Relaxed structures: Au5BiS4

In Au5BiS4, every Bi atom was replaced by As, Y or In. Each began in the structure of Au5BiS4, and the atoms and the lattice relaxed within its symmetry.

Au5BiS4 (P-1), relaxed in PBEsol (VASP):
{"group": "P-1", "cell": {"a": 4.1, "b": 7.632, "c": 7.702, "alpha": 69.05, "beta": 81.06, "gamma": 88.17}, "sites": [["Au", "1c", 0, 0.5, 0], ["Au", "2i", 0.1711, 0.8027, 0.5276], ["Au", "2i", 0.412, 0.4782, 0.2661], ["Bi", "1a", 0, 0, 0], ["S", "2i", 0.1845, 0.2197, 0.2021], ["S", "2i", 0.4445, 0.7862, 0.2497]]}

Au5InS4 (P-1), held on the lattice of Au5BiS4, relaxed in PBEsol (VASP):
{"group": "P-1", "cell": {"a": 4.1, "b": 7.632, "c": 7.702, "alpha": 69.05, "beta": 81.05, "gamma": 88.17}, "sites": [["Au", "1c", 0, 0.5, 0], ["Au", "2i", 0.2135, 0.7959, 0.5091], ["Au", "2i", 0.4034, 0.4776, 0.2599], ["In", "1a", 0, 0, 0], ["S", "2i", 0.1293, 0.2139, 0.2204], ["S", "2i", 0.443, 0.7956, 0.217]]}
